Relaxed structures: FeCo2Ni

Biaxial strain was applied to FeCo2Ni in the (001) plane. Positive strain is tensile. The atoms and the rest of the lattice relaxed, so that the only stress is the imposed one.

FeCo2Ni (I-4m2), spin-polarized, relaxed in LDA (our DFT code):
{"group": "I-4m2", "cell": {"a": 3.446, "c": 6.867}, "sites": [["Co", "2b", 0, 0, 0.5], ["Co", "2d", 0, 0.5, 0.75], ["Fe", "2a", 0, 0, 0], ["Ni", "2c", 0, 0.5, 0.25]]}

FeCo2Ni (I-4m2), spin-polarized, relaxed in r2SCAN (our DFT code):
{"group": "I-4m2", "cell": {"a": 3.556, "c": 6.916}, "sites": [["Co", "2b", 0, 0, 0.5], ["Co", "2d", 0, 0.5, 0.75], ["Fe", "2a", 0, 0, 0], ["Ni", "2c", 0, 0.5, 0.25]]}

FeCo2Ni (I-4m2), -1.6% biaxial strain in the (001) plane, spin-polarized, relaxed in PBEsol (VASP):
{"group": "I-4m2", "cell": {"a": 3.436, "c": 7.062}, "sites": [["Co", "2b", 0, 0, 0.5], ["Co", "2d", 0, 0.5, 0.75], ["Fe", "2a", 0, 0, 0], ["Ni", "2c", 0, 0.5, 0.25]]}

FeCo2Ni (I-4m2), -1.6% biaxial strain in the (001) plane, spin-polarized, relaxed in LDA (our DFT code):
{"group": "I-4m2", "cell": {"a": 3.391, "c": 6.995}, "sites": [["Co", "2b", 0, 0, 0.5], ["Co", "2d", 0, 0.5, 0.75], ["Fe", "2a", 0, 0, 0], ["Ni", "2c", 0, 0.5, 0.25]]}

FeCo2Ni (I-4m2), -1.6% biaxial strain in the (001) plane, spin-polarized, relaxed in r2SCAN (our DFT code):
{"group": "I-4m2", "cell": {"a": 3.499, "c": 7.084}, "sites": [["Co", "2b", 0, 0, 0.5], ["Co", "2d", 0, 0.5, 0.75], ["Fe", "2a", 0, 0, 0], ["Ni", "2c", 0, 0.5, 0.25]]}

FeCo2Ni (I-4m2), -0.8% biaxial strain in the (001) plane, spin-polarized, relaxed in PBEsol (VASP):
{"group": "I-4m2", "cell": {"a": 3.464, "c": 6.997}, "sites": [["Co", "2b", 0, 0, 0.5], ["Co", "2d", 0, 0.5, 0.75], ["Fe", "2a", 0, 0, 0], ["Ni", "2c", 0, 0.5, 0.25]]}

FeCo2Ni (I-4m2), -0.8% biaxial strain in the (001) plane, spin-polarized, relaxed in LDA (our DFT code):
{"group": "I-4m2", "cell": {"a": 3.418, "c": 6.932}, "sites": [["Co", "2b", 0, 0, 0.5], ["Co", "2d", 0, 0.5, 0.75], ["Fe", "2a", 0, 0, 0], ["Ni", "2c", 0, 0.5, 0.25]]}

FeCo2Ni (I-4m2), -0.8% biaxial strain in the (001) plane, spin-polarized, relaxed in r2SCAN (our DFT code):
{"group": "I-4m2", "cell": {"a": 3.528, "c": 6.999}, "sites": [["Co", "2b", 0, 0, 0.5], ["Co", "2d", 0, 0.5, 0.75], ["Fe", "2a", 0, 0, 0], ["Ni", "2c", 0, 0.5, 0.25]]}

FeCo2Ni (I-4m2), +0.8% biaxial strain in the (001) plane, spin-polarized, relaxed in PBEsol (VASP):
{"group": "I-4m2", "cell": {"a": 3.52, "c": 6.861}, "sites": [["Co", "2b", 0, 0, 0.5], ["Co", "2d", 0, 0.5, 0.75], ["Fe", "2a", 0, 0, 0], ["Ni", "2c", 0, 0.5, 0.25]]}

FeCo2Ni (I-4m2), +0.8% biaxial strain in the (001) plane, spin-polarized, relaxed in LDA (our DFT code):
{"group": "I-4m2", "cell": {"a": 3.474, "c": 6.801}, "sites": [["Co", "2b", 0, 0, 0.5], ["Co", "2d", 0, 0.5, 0.75], ["Fe", "2a", 0, 0, 0], ["Ni", "2c", 0, 0.5, 0.25]]}

FeCo2Ni (I-4m2), +0.8% biaxial strain in the (001) plane, spin-polarized, relaxed in r2SCAN (our DFT code):
{"group": "I-4m2", "cell": {"a": 3.584, "c": 6.831}, "sites": [["Co", "2b", 0, 0, 0.5], ["Co", "2d", 0, 0.5, 0.75], ["Fe", "2a", 0, 0, 0], ["Ni", "2c", 0, 0.5, 0.25]]}

FeCo2Ni (I-4m2), +1.6% biaxial strain in the (001) plane, spin-polarized, relaxed in PBEsol (VASP):
{"group": "I-4m2", "cell": {"a": 3.548, "c": 6.792}, "sites": [["Co", "2b", 0, 0, 0.5], ["Co", "2d", 0, 0.5, 0.75], ["Fe", "2a", 0, 0, 0], ["Ni", "2c", 0, 0.5, 0.25]]}

FeCo2Ni (I-4m2), +1.6% biaxial strain in the (001) plane, spin-polarized, relaxed in LDA (our DFT code):
{"group": "I-4m2", "cell": {"a": 3.501, "c": 6.735}, "sites": [["Co", "2b", 0, 0, 0.5], ["Co", "2d", 0, 0.5, 0.75], ["Fe", "2a", 0, 0, 0], ["Ni", "2c", 0, 0.5, 0.25]]}

FeCo2Ni (I-4m2), +1.6% biaxial strain in the (001) plane, spin-polarized, relaxed in r2SCAN (our DFT code):
{"group": "I-4m2", "cell": {"a": 3.613, "c": 6.751}, "sites": [["Co", "2b", 0, 0, 0.5], ["Co", "2d", 0, 0.5, 0.75], ["Fe", "2a", 0, 0, 0], ["Ni", "2c", 0, 0.5, 0.25]]}

FeCo2Ni (I-4m2), +1.6% biaxial strain in the (001) plane, other dimensions held, spin-polarized, relaxed in PBEsol (VASP):
{"group": "I-4m2", "cell": {"a": 3.548, "c": 6.929}, "sites": [["Co", "2b", 0, 0, 0.5], ["Co", "2d", 0, 0.5, 0.75], ["Fe", "2a", 0, 0, 0], ["Ni", "2c", 0, 0.5, 0.25]]}

FeCo2Ni (I-4m2), +1.6% biaxial strain in the (001) plane, other dimensions held, spin-polarized, relaxed in LDA (our DFT code):
{"group": "I-4m2", "cell": {"a": 3.501, "c": 6.867}, "sites": [["Co", "2b", 0, 0, 0.5], ["Co", "2d", 0, 0.5, 0.75], ["Fe", "2a", 0, 0, 0], ["Ni", "2c", 0, 0.5, 0.25]]}

FeCo2Ni (I-4m2), +1.6% biaxial strain in the (001) plane, other dimensions held, spin-polarized, relaxed in r2SCAN (our DFT code):
{"group": "I-4m2", "cell": {"a": 3.613, "c": 6.917}, "sites": [["Co", "2b", 0, 0, 0.5], ["Co", "2d", 0, 0.5, 0.75], ["Fe", "2a", 0, 0, 0], ["Ni", "2c", 0, 0.5, 0.25]]}
